Relaxed structures: WMoS2Se2

Biaxial strain was applied to WMoS2Se2 in the (0001) plane. Positive strain is tensile. The atoms and the rest of the lattice relaxed, so that the only stress is the imposed one.

WMoS2Se2 (P3m1), -1.5% biaxial strain in the (0001) plane, relaxed in PBE+D3(BJ):
{"group": "P3m1", "cell": {"a": 3.165, "c": 12.476}, "sites": [["Mo", "1a", 0, 0, 0.2449], ["S", "1a", 0, 0, 0.6205], ["S", "1b", "1/3", "2/3", 0.121], ["Se", "1a", 0, 0, 0.8848], ["Se", "1b", "1/3", "2/3", 0.3834], ["W", "1b", "1/3", "2/3", 0.7454]]}

WMoS2Se2 (P3m1), -3% biaxial strain in the (0001) plane, relaxed in PBE+D3(BJ):
{"group": "P3m1", "cell": {"a": 3.117, "c": 12.547}, "sites": [["Mo", "1a", 0, 0, 0.2449], ["S", "1a", 0, 0, 0.6197], ["S", "1b", "1/3", "2/3", 0.1203], ["Se", "1a", 0, 0, 0.8856], ["Se", "1b", "1/3", "2/3", 0.3841], ["W", "1b", "1/3", "2/3", 0.7454]]}

WMoS2Se2 (P3m1), -4.5% biaxial strain in the (0001) plane, relaxed in PBE+D3(BJ):
{"group": "P3m1", "cell": {"a": 3.069, "c": 12.621}, "sites": [["Mo", "1a", 0, 0, 0.2448], ["S", "1a", 0, 0, 0.619], ["S", "1b", "1/3", "2/3", 0.1196], ["Se", "1a", 0, 0, 0.8863], ["Se", "1b", "1/3", "2/3", 0.3848], ["W", "1b", "1/3", "2/3", 0.7454]]}

WMoS2Se2 (P3m1), -4.5% biaxial strain in the (0001) plane, other dimensions held, relaxed in PBE+D3(BJ):
{"group": "P3m1", "cell": {"a": 3.069, "c": 12.409}, "sites": [["Mo", "1a", 0, 0, 0.2448], ["S", "1a", 0, 0, 0.617], ["S", "1b", "1/3", "2/3", 0.1177], ["Se", "1a", 0, 0, 0.8884], ["Se", "1b", "1/3", "2/3", 0.3869], ["W", "1b", "1/3", "2/3", 0.7453]]}
